Relaxed structures from a DFT study of interstitial Na in MgAl2O4 (Fd-3m)

They can include metastable forms and reference structures, such as a clean host or a free molecule. Learned potentials proposed many of the starting structures, and made any amorphous part.

A periodic cell (Al24Mg12NaO48, charge +1), relaxed in DD-RSH-CAM:
85
Lattice="-8.0847 -4.0424 4.0424 -4.0424 4.0424 8.0847 -4.0424 8.0847 -4.0424" pbc="T T T"
Al -4.078 6.049 -1.978
O -5.975 6.182 -1.871
O -10.013 4.101 -0.078
O -4.186 6.179 -0.066
O -6.014 7.994 -0.056
Al -2.022 2.033 -0.015
Al -8.067 4.041 0.045
Al -6.071 6.058 0.032
O -3.909 1.958 0.072
O -6.185 4.168 0.144
O -8.018 5.929 0.168
Mg -7.05 1.006 1.047
Mg -11.271 4.957 1.182
Mg -6.977 9.223 1.167
O -3.868 0.196 1.795
O -10.247 1.943 1.934
O -2.084 1.937 1.874
O -6.191 5.956 1.936
Al -10.107 0.016 2.026
Al -2.043 0.012 1.984
Al -4.023 2.049 1.967
Al -6.061 4.044 2.047
O -7.97 4.161 1.955
O -8.215 -0.104 2.133
O -4.148 3.927 2.145
Al -8.075 6.051 2.074
O -10.02 6.193 2.068
O -8.205 8.001 2.122
O -5.934 2.148 2.152
O -12.318 3.887 2.224
Mg -5.059 7.087 3.049
Mg -9.108 3.049 3.066
Mg -5.856 -1.788 3.684
Na -4.179 -0.11 3.748
O -8.06 -1.901 3.918
O -9.975 -0.114 3.932
O -4.131 2.107 3.948
O -5.94 3.935 3.943
O -8.231 6.199 3.934
O -10.015 7.986 3.933
Al -8.108 0.041 4.048
Al -6.077 2.049 4.045
Al -4.035 4.04 4.038
Al -12.173 4.05 4.103
Al -10.138 6.083 4.069
Al -8.1 8.112 4.055
O -6.222 0.094 4.183
O -7.973 1.923 4.16
O -10.255 4.186 4.161
O -12.041 5.97 4.174
O -6.194 8.223 4.165
O -7.976 10.027 4.176
Mg -11.113 1.012 5.068
Mg -7.078 5.067 5.057
Mg -11.16 9.139 5.081
O -6.187 1.918 5.943
O -3.933 4.146 5.932
O -7.992 0.145 5.959
O -12.043 4.198 5.979
O -10.238 5.975 5.964
O -7.977 8.213 5.959
Al -6.107 0.043 6.104
Al -8.103 2.05 6.071
Al -10.116 4.061 6.076
Al -12.112 6.103 6.107
O -10.005 2.159 6.173
O -8.208 3.952 6.167
O -5.933 6.187 6.18
O -12.246 7.992 6.214
O -14.011 6.259 6.277
Mg -9.099 -0.982 7.074
Mg -5.058 3.04 7.056
Mg -9.11 7.1 7.077
O -8.204 2.158 7.956
O -10.003 3.953 7.957
O -12.261 6.218 8.034
Al -10.102 2.051 8.085
Al -8.088 4.069 8.074
Al -14.154 6.09 8.146
O -10.219 0.114 8.198
O -12.02 1.91 8.182
O -6.124 4.191 8.165
O -10.255 1.895 9.962
Al -10.111 0.021 10.078
Al -12.154 2.022 10.051

A periodic cell (Al24Mg12NaO48, net moment 1 μB), relaxed in DD-RSH-CAM:
85
Lattice="-8.0847 -4.0424 4.0424 -4.0424 4.0424 8.0847 -4.0424 8.0847 -4.0424" pbc="T T T"
Al -3.998 6.068 -2.033
O -5.848 6.321 -1.913
O -9.936 3.935 -0.185
O -4.181 6.104 -0.152
O -5.886 8.015 -0.116
Al -1.996 2.039 -0.032
Al -8.046 4.042 -0.008
O -7.867 5.942 -0.029
Al -6.021 6.053 -0.039
O -3.901 1.922 0.1
O -6.174 4.124 0.132
Mg -11.075 5.073 0.9
Mg -7.041 1.011 0.996
Mg -7.059 9.126 0.953
O -9.846 6.297 1.681
O -6.148 5.949 1.822
O -3.895 0.121 1.896
O -10.206 1.928 1.89
O -2.099 1.94 1.893
O -7.996 4.187 1.888
Al -8.02 6.146 1.92
Al -1.951 0.083 2.027
Al -4.024 2.044 1.998
Al -6.053 4.057 1.998
O -8.178 -0.109 2.102
O -5.935 2.164 2.1
O -4.13 3.947 2.11
O -8.162 8.063 2.087
O -12.137 4.006 2.17
Mg -9.07 2.969 3.017
Mg -5.059 -0.991 3.051
Mg -5.14 6.969 3.094
Na -9.911 5.565 3.572
O -7.938 6.272 3.795
O -10.056 8.087 3.804
O -8.188 -1.896 3.883
O -9.968 -0.103 3.899
O -4.137 2.159 3.889
O -5.934 3.952 3.895
Al -8.066 0.016 4.004
Al -6.058 2.056 4.001
Al -4.025 4.042 4.015
Al -8.035 8.083 3.999
O -6.173 0.202 4.056
O -7.958 1.915 4.141
Al -12.095 3.937 4.077
O -6.125 8.256 4.137
O -7.962 10.023 4.156
O -10.304 3.736 4.282
O -12.005 6.015 4.331
Mg -11.073 1.039 5.032
Mg -7.069 5.074 5.019
Al -10.764 7.152 5.105
Mg -11.128 9.489 5.149
Al -6.028 0.01 5.949
O -7.945 0.107 5.899
O -6.171 1.939 5.894
O -3.908 4.146 5.936
O -7.886 8.204 5.92
Al -8.061 2.018 6.041
O -12.097 4.007 5.997
Al -10.114 3.931 6.079
O -5.927 6.178 6.149
O -12.177 7.943 6.06
O -9.958 2.055 6.244
O -8.204 3.943 6.155
Al -12.31 5.753 6.228
O -10.341 5.804 6.16
O -14.068 6.156 6.199
Mg -5.05 3.028 7.043
Mg -9.053 -1 7.065
Mg -9.044 7.13 7.087
O -8.181 2.189 7.94
O -9.985 3.894 7.988
O -12.279 6.166 8
Al -10.086 2.008 8.093
Al -8.078 4.081 8.06
Al -14.176 6.09 8.115
O -10.197 0.092 8.199
O -11.995 1.884 8.207
O -6.145 4.177 8.186
O -10.179 1.887 9.983
Al -10.103 -0.019 10.069
Al -12.115 2.016 10.089
Al -14.115 4.047 10.074

A periodic cell (Al24Mg12NaO48, charge -1), relaxed in DD-RSH-CAM:
85
Lattice="-8.0847 -4.0424 4.0424 -4.0424 4.0424 8.0847 -4.0424 8.0847 -4.0424" pbc="T T T"
Al -3.99 6.081 -2.016
O -5.859 6.324 -1.924
O -9.985 3.926 -0.167
Al -6.024 6.056 -0.051
O -4.187 6.125 -0.136
O -5.895 8.027 -0.124
Al -2.001 2.053 -0.031
Al -8.068 4.039 -0.025
O -7.86 5.952 -0.037
O -3.897 1.93 0.105
O -6.181 4.135 0.143
Mg -11.106 5.078 0.863
Mg -7.057 9.137 0.949
Mg -7.031 1.026 0.964
O -9.847 6.315 1.58
O -6.15 5.959 1.819
O -3.891 0.146 1.907
O -10.194 1.963 1.889
O -2.084 1.955 1.902
O -8.016 4.205 1.885
Al -8.018 6.169 1.888
Al -10.057 0.029 1.993
Al -1.953 0.083 2.03
Al -4.018 2.059 1.995
Al -6.063 4.075 1.99
O -8.177 -0.097 2.092
O -5.939 2.183 2.094
O -4.129 3.959 2.112
O -8.155 8.061 2.059
O -12.124 4.024 2.182
Mg -5.056 -0.996 3.042
Mg -9.063 2.969 3.02
Mg -5.157 6.984 3.098
Na -9.958 5.448 3.374
O -10.091 8.102 3.673
O -7.978 6.253 3.76
O -8.199 -1.883 3.867
O -9.951 -0.089 3.906
O -4.142 2.175 3.883
O -5.945 3.971 3.886
Al -8.066 0.031 3.995
O -6.174 0.226 4.021
Al -6.065 2.076 3.987
Al -4.025 4.052 4.017
Al -8.092 8.067 4.038
O -7.96 1.929 4.137
Al -12.106 3.957 4.114
O -6.152 8.248 4.15
O -7.98 10.015 4.171
O -10.3 3.72 4.319
O -11.935 5.987 4.33
Mg -11.067 1.051 5.032
Mg -7.103 5.088 5.023
Al -10.48 7.021 5.067
Mg -11.079 9.325 5.149
Al -6.021 0.022 5.9
O -7.954 0.114 5.868
O -6.168 1.963 5.864
O -3.922 4.142 5.936
O -12.142 4.016 6
Al -14.143 8.056 6.048
O -7.809 8.263 5.994
Al -8.051 2.016 6.055
Al -10.135 3.916 6.121
O -5.931 6.184 6.146
O -12.246 7.921 6.136
O -8.2 3.929 6.183
Al -12.282 5.827 6.232
O -14.078 6.149 6.2
O -9.95 2.043 6.271
O -10.419 5.705 6.317
Mg -9.003 -0.997 7.093
Mg -5.06 3.018 7.051
Mg -9.04 7.166 7.066
O -8.145 2.159 7.975
O -9.964 3.845 8.043
O -12.319 6.17 8.039
Al -10.063 1.987 8.122
Al -8.067 4.062 8.083
Al -14.189 6.082 8.115
O -10.192 0.084 8.209
O -11.998 1.886 8.205
O -6.136 4.191 8.193
O -10.198 1.881 10.001
Al -12.122 2.017 10.08

A periodic cell (Al24Mg12NaO48, net moment 1 μB), relaxed in DD-RSH-CAM:
85
Lattice="-8.0847 -4.0424 4.0424 -4.0424 4.0424 8.0847 -4.0424 8.0847 -4.0424" pbc="T T T"
Al -4.081 6.047 -1.976
O -5.979 6.182 -1.87
O -10.008 4.108 -0.082
O -4.187 6.177 -0.064
O -6.017 7.992 -0.058
Al -2.022 2.03 -0.013
Al -8.068 4.042 0.044
Al -6.069 6.058 0.032
O -3.912 1.959 0.069
O -6.187 4.166 0.145
O -8.012 5.928 0.167
Mg -7.052 1.008 1.045
Mg -11.271 4.953 1.188
Mg -6.973 9.228 1.169
O -3.873 0.194 1.795
O -10.247 1.935 1.937
O -2.089 1.939 1.873
O -6.192 5.953 1.937
Al -10.107 0.014 2.027
Al -2.047 0.011 1.985
Al -4.023 2.048 1.965
Al -6.061 4.045 2.045
O -7.967 4.159 1.954
O -8.214 -0.103 2.136
O -4.15 3.927 2.145
Al -8.075 6.051 2.074
O -10.016 6.198 2.064
O -8.208 8.001 2.12
O -5.933 2.149 2.151
O -12.325 3.885 2.229
Mg -5.063 7.088 3.047
Mg -9.114 3.053 3.061
Mg -5.855 -1.792 3.685
Na -4.177 -0.108 3.753
O -8.061 -1.898 3.916
O -9.974 -0.117 3.932
O -4.136 2.109 3.943
O -5.939 3.934 3.941
O -8.231 6.198 3.934
O -10.014 7.986 3.93
Al -8.108 0.043 4.05
Al -6.079 2.048 4.045
Al -4.035 4.041 4.036
Al -12.175 4.049 4.106
Al -10.138 6.081 4.068
Al -8.1 8.111 4.054
O -6.223 0.096 4.179
O -7.975 1.926 4.155
O -10.255 4.183 4.168
O -12.039 5.967 4.178
O -6.194 8.22 4.17
O -7.977 10.022 4.181
Mg -11.112 1.013 5.068
Mg -7.078 5.067 5.056
Mg -11.157 9.138 5.078
O -6.189 1.921 5.943
O -3.933 4.149 5.927
O -7.994 0.146 5.959
O -12.038 4.195 5.982
O -10.235 5.972 5.965
O -7.976 8.21 5.959
Al -6.108 0.044 6.103
Al -8.101 2.049 6.068
Al -10.117 4.061 6.077
Al -12.111 6.103 6.108
O -10.001 2.159 6.174
O -8.208 3.951 6.169
O -5.932 6.185 6.183
O -12.243 7.995 6.215
O -14.008 6.265 6.282
Mg -9.098 -0.988 7.077
Mg -5.052 3.037 7.058
Mg -9.113 7.102 7.075
O -8.204 2.162 7.954
O -9.998 3.954 7.959
O -12.259 6.219 8.034
Al -10.101 2.052 8.084
Al -8.085 4.07 8.074
Al -14.155 6.091 8.149
O -10.22 0.117 8.197
O -12.019 1.912 8.183
O -6.13 4.188 8.162
O -10.254 1.9 9.957
Al -10.109 0.024 10.08
Al -12.153 2.024 10.052
